Relaxed structures: GaAl3PSb3

In GaAl3PSb3, one P atom in 4 was replaced by Si or Se. All runs used one cell of 32 atoms, in which the atoms and the lattice relaxed.

Si substituting for P in GaAl3PSb3 (Amm2), 1 in 4, relaxed in r2SCAN:
{"group": "Imm2", "cell": {"a": 8.503, "b": 16.86, "c": 12.05}, "sites": [["Al", "4c", 0.2312, 0, 0.2435], ["Al", "4c", 0.2317, 0.5, 0.2428], ["Al", "4d", 0, 0.1253, 0.0133], ["Al", "4d", 0, 0.3743, 0.0168], ["Al", "8e", 0.2306, 0.2488, 0.2416], ["Ga", "4d", 0, 0.1254, 0.4982], ["Ga", "4d", 0, 0.3761, 0.4975], ["P", "2b", 0, 0.5, 0.1249], ["P", "4d", 0, 0.2499, 0.1237], ["Sb", "2a", 0, 0, 0.627], ["Sb", "2b", 0, 0.5, 0.6292], ["Sb", "4d", 0, 0.2509, 0.627], ["Sb", "8e", 0.2464, 0.375, 0.8774], ["Sb", "8e", 0.2489, 0.1262, 0.8737], ["Si", "2a", 0, 0, 0.1225]]}

Si substituting for P in GaAl3PSb3 (Amm2), 1 in 4, relaxed in PBEsol:
{"group": "Imm2", "cell": {"a": 8.479, "b": 16.797, "c": 12.01}, "sites": [["Al", "4c", 0.2308, 0, 0.2434], ["Al", "4c", 0.2314, 0.5, 0.2428], ["Al", "4d", 0, 0.1255, 0.013], ["Al", "4d", 0, 0.3743, 0.0172], ["Al", "8e", 0.2302, 0.2486, 0.2414], ["Ga", "4d", 0, 0.1254, 0.4983], ["Ga", "4d", 0, 0.3762, 0.4976], ["P", "2b", 0, 0.5, 0.1246], ["P", "4d", 0, 0.2497, 0.1232], ["Sb", "2a", 0, 0, 0.6274], ["Sb", "2b", 0, 0.5, 0.6298], ["Sb", "4d", 0, 0.2509, 0.6273], ["Sb", "8e", 0.246, 0.3751, 0.8776], ["Sb", "8e", 0.2488, 0.1263, 0.8737], ["Si", "2a", 0, 0, 0.1218]]}

Se substituting for P in GaAl3PSb3 (Amm2), 1 in 4, relaxed in r2SCAN:
{"group": "Imm2", "cell": {"a": 8.504, "b": 17.146, "c": 11.937}, "sites": [["Al", "4c", 0.2337, 0, 0.7569], ["Al", "4c", 0.2459, 0.5, 0.7508], ["Al", "4d", 0, 0.1235, 0.9831], ["Al", "4d", 0, 0.3641, 0.9905], ["Al", "8e", 0.2331, 0.2501, 0.7578], ["Ga", "4d", 0, 0.1264, 0.5009], ["Ga", "4d", 0, 0.3754, 0.5004], ["P", "2a", 0, 0, 0.8744], ["P", "4d", 0, 0.2471, 0.8753], ["Sb", "2a", 0, 0, 0.3777], ["Sb", "2b", 0, 0.5, 0.3741], ["Sb", "4d", 0, 0.2505, 0.3742], ["Sb", "8e", 0.2477, 0.1259, 0.1242], ["Sb", "8e", 0.2495, 0.3745, 0.1264], ["Se", "2b", 0, 0.5, 0.8761]]}

Se substituting for P in GaAl3PSb3 (Amm2), 1 in 4, relaxed in PBEsol:
{"group": "Imm2", "cell": {"a": 8.48, "b": 17.088, "c": 11.894}, "sites": [["Al", "4c", 0.2333, 0, 0.7571], ["Al", "4c", 0.2457, 0.5, 0.7511], ["Al", "4d", 0, 0.1235, 0.9829], ["Al", "4d", 0, 0.3645, 0.9903], ["Al", "8e", 0.2328, 0.2502, 0.7578], ["Ga", "4d", 0, 0.1266, 0.5008], ["Ga", "4d", 0, 0.3755, 0.5003], ["P", "2a", 0, 0, 0.8749], ["P", "4d", 0, 0.2471, 0.8755], ["Sb", "2a", 0, 0, 0.378], ["Sb", "2b", 0, 0.5, 0.3739], ["Sb", "4d", 0, 0.2506, 0.3739], ["Sb", "8e", 0.2474, 0.126, 0.124], ["Sb", "8e", 0.2495, 0.3745, 0.1264], ["Se", "2b", 0, 0.5, 0.8769]]}
